Relaxed structures: PtPdTe3Se

One point defect at a time was put into a sheet of PtPdTe3Se: Se vacancy; Te vacancy (site 1 of 3). The perfect cell has 24 atoms. Its lattice was held, and the atoms relaxed.

A sheet of PtPdTe3Se, relaxed in r2SCAN+rVV10 (our DFT code):
24
Lattice="7.8966 0 0 -3.9483 6.8386 0 0 0 21.0942" pbc="T T F"
Te 1.974 1.14 6.517
Te 5.922 1.14 6.517
Te 0 4.559 6.517
Te 3.948 4.559 6.517
Pt 0 0 7.949
Pt 3.948 0 7.949
Pt -1.974 3.419 7.949
Pt 1.974 3.419 7.949
Te 0 2.28 9.337
Te 3.948 2.28 9.337
Te -1.974 5.699 9.337
Te 1.974 5.699 9.337
Te 1.974 1.14 11.988
Te 5.922 1.14 11.988
Te 0 4.559 11.988
Te 3.948 4.559 11.988
Pd 0 0 13.317
Pd 3.948 0 13.317
Pd -1.974 3.419 13.317
Pd 1.974 3.419 13.317
Se 0 2.28 14.568
Se 3.948 2.28 14.568
Se -1.974 5.699 14.568
Se 1.974 5.699 14.568

A sheet of PtPdTe3Se, relaxed in rVV10 (our DFT code):
24
Lattice="8.0545 0 0 -4.0272 6.9754 0 0 0 21.0942" pbc="T T F"
Te 2.014 1.163 6.424
Te 6.041 1.163 6.424
Te 0 4.65 6.424
Te 4.027 4.65 6.424
Pt 0 0 7.884
Pt 4.027 0 7.884
Pt -2.014 3.488 7.884
Pt 2.014 3.488 7.884
Te 0 2.325 9.305
Te 4.027 2.325 9.305
Te -2.014 5.813 9.305
Te 2.014 5.813 9.305
Te 2.014 1.163 12.022
Te 6.041 1.163 12.022
Te 0 4.65 12.022
Te 4.027 4.65 12.022
Pd 0 0 13.383
Pd 4.027 0 13.383
Pd -2.014 3.488 13.383
Pd 2.014 3.488 13.383
Se 0 2.325 14.657
Se 4.027 2.325 14.657
Se -2.014 5.813 14.657
Se 2.014 5.813 14.657

A sheet of PtPdTe3Se, relaxed in BEEF-vdW (VASP):
24
Lattice="8.044 0 0 -4.022 6.9663 0 0 0 21.0942" pbc="T T F"
Te 2.011 1.161 6.398
Te 6.033 1.161 6.398
Te 0 4.644 6.398
Te 4.022 4.644 6.398
Pt 0 0 7.836
Pt 4.022 0 7.836
Pt -2.011 3.483 7.836
Pt 2.011 3.483 7.836
Te 0 2.322 9.237
Te 4.022 2.322 9.237
Te -2.011 5.805 9.237
Te 2.011 5.805 9.237
Te 2.011 1.161 12.083
Te 6.033 1.161 12.083
Te 0 4.644 12.083
Te 4.022 4.644 12.083
Pd 0 0 13.429
Pd 4.022 0 13.429
Pd -2.011 3.483 13.429
Pd 2.011 3.483 13.429
Se 0 2.322 14.691
Se 4.022 2.322 14.691
Se -2.011 5.805 14.691
Se 2.011 5.805 14.691

A sheet of PtPdTe3Se, relaxed in vdW-DF-C09 (SIESTA):
24
Lattice="7.9282 0 0 -3.9641 6.866 0 0 0 21.0942" pbc="T T F"
Te 1.982 1.144 6.515
Te 5.946 1.144 6.515
Te 0 4.577 6.515
Te 3.964 4.577 6.515
Pt 0 0 7.986
Pt 3.964 0 7.986
Pt -1.982 3.433 7.986
Pt 1.982 3.433 7.986
Te 0 2.289 9.405
Te 3.964 2.289 9.405
Te -1.982 5.722 9.405
Te 1.982 5.722 9.405
Te 1.982 1.144 11.923
Te 5.946 1.144 11.923
Te 0 4.577 11.923
Te 3.964 4.577 11.923
Pd 0 0 13.287
Pd 3.964 0 13.287
Pd -1.982 3.433 13.287
Pd 1.982 3.433 13.287
Se 0 2.289 14.558
Se 3.964 2.289 14.558
Se -1.982 5.722 14.558
Se 1.982 5.722 14.558

A neutral Se vacancy in a sheet of PtPdTe3Se, 24-atom cell, relaxed in r2SCAN+rVV10 (our DFT code):
23
Lattice="7.8966 0 0 -3.9483 6.8386 0 0 0 21.0942" pbc="T T F"
Te 1.983 1.135 6.494
Te 5.914 1.135 6.494
Te 0 4.569 6.494
Te 3.948 4.559 6.497
Pt 0 0.005 7.918
Pt 3.948 0 7.922
Pt -1.97 3.417 7.918
Pt 1.97 3.417 7.918
Te 0 2.28 9.328
Te 3.948 2.29 9.319
Te -1.984 5.693 9.319
Te 1.984 5.693 9.319
Te 3.948 4.559 11.689
Te 1.95 1.153 12.112
Te 5.946 1.153 12.112
Te 0 4.532 12.112
Pd 2.1 3.492 13.293
Pd 5.797 3.492 13.293
Pd 3.948 6.693 13.293
Pd 3.948 0 13.403
Se 3.948 2.333 14.598
Se -2.02 5.672 14.598
Se 2.02 5.672 14.598

A neutral Se vacancy in a sheet of PtPdTe3Se, 24-atom cell, relaxed in rVV10 (our DFT code):
23
Lattice="8.0545 0 0 -4.0272 6.9754 0 0 0 21.0942" pbc="T T F"
Te 2.021 1.158 6.409
Te 6.033 1.158 6.409
Te 0 4.659 6.409
Te 4.027 4.65 6.415
Pt 0 0.006 7.864
Pt 4.027 0 7.864
Pt -2.009 3.485 7.864
Pt 2.009 3.485 7.864
Te 0 2.325 9.306
Te 4.027 2.334 9.298
Te -2.022 5.808 9.298
Te 2.022 5.808 9.298
Te 4.027 4.65 11.721
Te 1.985 1.179 12.146
Te 6.069 1.179 12.146
Te 0 4.618 12.146
Pd 2.137 3.559 13.359
Pd 5.918 3.559 13.359
Pd 4.027 6.833 13.359
Pd 4.027 0 13.464
Se 4.027 2.381 14.682
Se -2.062 5.785 14.682
Se 2.062 5.785 14.682

A neutral Se vacancy in a sheet of PtPdTe3Se, 24-atom cell, relaxed in BEEF-vdW (VASP):
23
Lattice="8.044 0 0 -4.022 6.9663 0 0 0 21.0942" pbc="T T F"
Te 2.023 1.154 6.394
Te 6.021 1.154 6.394
Te 4.022 4.644 6.393
Te 0 4.658 6.394
Pt 0 0.004 7.821
Pt 4.022 0 7.836
Pt -2.008 3.481 7.821
Pt 2.008 3.481 7.821
Te 0 2.322 9.237
Te 4.022 2.34 9.239
Te -2.027 5.796 9.239
Te 2.027 5.796 9.239
Te 4.022 4.644 11.748
Te 1.987 1.175 12.205
Te 6.057 1.175 12.205
Te 0 4.617 12.205
Pd 2.139 3.557 13.401
Pd 5.905 3.557 13.401
Pd 4.022 6.818 13.401
Pd 4.022 0 13.509
Se 4.022 2.373 14.713
Se -2.055 5.78 14.713
Se 2.055 5.78 14.713

A neutral Se vacancy in a sheet of PtPdTe3Se, 24-atom cell, relaxed in vdW-DF-C09 (SIESTA):
23
Lattice="7.9282 0 0 -3.9641 6.866 0 0 0 21.0942" pbc="T T F"
Te 1.98 1.146 6.483
Te 5.948 1.146 6.483
Te 0 4.575 6.483
Te 3.964 4.577 6.505
Pt 3.964 0 7.935
Pt 0 0.007 7.96
Pt -1.976 3.43 7.96
Pt 1.976 3.43 7.96
Te 0 2.289 9.405
Te 3.964 2.289 9.38
Te -1.982 5.722 9.38
Te 1.982 5.722 9.38
Te 3.964 4.577 11.657
Te 1.955 1.16 12.04
Te 5.973 1.16 12.04
Te 0 4.546 12.04
Pd 2.097 3.499 13.274
Pd 5.831 3.499 13.274
Pd 3.964 6.733 13.274
Pd 3.964 0 13.362
Se 3.964 2.332 14.591
Se -2.02 5.7 14.591
Se 2.02 5.7 14.591

A neutral Te vacancy (site 1 of 3) in a sheet of PtPdTe3Se, 24-atom cell, relaxed in r2SCAN+rVV10 (our DFT code):
23
Lattice="7.8966 0 0 -3.9483 6.8386 0 0 0 21.0942" pbc="T T F"
Te 5.922 1.146 6.548
Te -0.005 4.556 6.548
Te 3.954 4.556 6.548
Te 1.974 1.14 6.553
Pt -1.974 3.419 7.979
Pt 1.974 3.423 7.964
Pt 0.004 6.837 7.964
Pt 3.945 6.837 7.964
Te 0.006 2.276 9.378
Te 3.942 2.276 9.378
Te -1.974 5.706 9.378
Te 1.974 5.699 9.351
Te 5.922 1.114 11.982
Te 0.023 4.572 11.982
Te 3.926 4.572 11.982
Pd -1.974 3.419 13.269
Pd 1.974 3.436 13.331
Pd 0.015 6.83 13.331
Pd 3.933 6.83 13.331
Se 0.046 2.253 14.456
Se 3.903 2.253 14.456
Se 1.974 5.699 14.547
Se -1.974 5.751 14.456

A neutral Te vacancy (site 1 of 3) in a sheet of PtPdTe3Se, 24-atom cell, relaxed in rVV10 (our DFT code):
23
Lattice="8.0545 0 0 -4.0272 6.9754 0 0 0 21.0942" pbc="T T F"
Te 2.014 1.163 6.473
Te 6.041 1.171 6.466
Te -0.008 4.646 6.466
Te 4.035 4.646 6.466
Pt -2.014 3.488 7.928
Pt 2.014 3.49 7.912
Pt 0.002 6.974 7.912
Pt 4.025 6.974 7.912
Te 2.014 5.813 9.324
Te 0.005 2.322 9.361
Te 4.023 2.322 9.361
Te -2.014 5.818 9.361
Te 6.041 1.14 12.007
Te 0.02 4.662 12.007
Te 4.008 4.662 12.007
Pd -2.014 3.488 13.331
Pd -0.001 0 13.387
Pd 4.028 0 13.387
Pd 2.014 3.488 13.387
Se 0.053 2.295 14.536
Se 3.975 2.295 14.536
Se -2.014 5.873 14.536
Se 2.014 5.813 14.612

A neutral Te vacancy (site 1 of 3) in a sheet of PtPdTe3Se, 24-atom cell, relaxed in BEEF-vdW (VASP):
23
Lattice="8.044 0 0 -4.022 6.9663 0 0 0 21.0942" pbc="T T F"
Te 2.011 1.161 6.443
Te 6.033 1.168 6.437
Te -0.006 4.641 6.437
Te 4.028 4.641 6.437
Pt -2.011 3.483 7.874
Pt 2.011 3.486 7.863
Pt 0.002 6.965 7.863
Pt 4.02 6.965 7.863
Te 0.001 2.321 9.286
Te 4.021 2.321 9.286
Te -2.011 5.807 9.286
Te 2.011 5.805 9.257
Te 6.033 1.134 12.075
Te 0.023 4.658 12.075
Te 3.999 4.658 12.075
Pd -2.011 3.483 13.377
Pd 2.011 3.499 13.445
Pd 0.014 6.958 13.445
Pd 4.008 6.958 13.445
Se 0.042 2.298 14.577
Se 3.98 2.298 14.577
Se -2.011 5.854 14.577
Se 2.011 5.805 14.678

A neutral Te vacancy (site 1 of 3) in a sheet of PtPdTe3Se, 24-atom cell, relaxed in vdW-DF-C09 (SIESTA):
23
Lattice="7.9282 0 0 -3.9641 6.866 0 0 0 21.0942" pbc="T T F"
Te 5.946 1.162 6.55
Te -0.015 4.569 6.55
Te 3.979 4.569 6.55
Te 1.982 1.144 6.554
Pt -1.982 3.433 8.034
Pt 1.982 3.436 8.001
Pt 0.002 6.865 8.001
Pt 3.962 6.865 8.001
Te 1.982 5.722 9.408
Te 0.011 2.282 9.457
Te 3.953 2.282 9.457
Te -1.982 5.735 9.457
Te 5.946 1.129 11.918
Te 0.013 4.585 11.918
Te 3.951 4.585 11.918
Pd 0.04 0.023 13.268
Pd 3.924 0.023 13.268
Pd -1.982 3.433 13.257
Pd 1.982 3.387 13.268
Se 0.049 2.26 14.464
Se 3.915 2.26 14.464
Se 1.982 5.722 14.452
Se -1.982 5.778 14.464
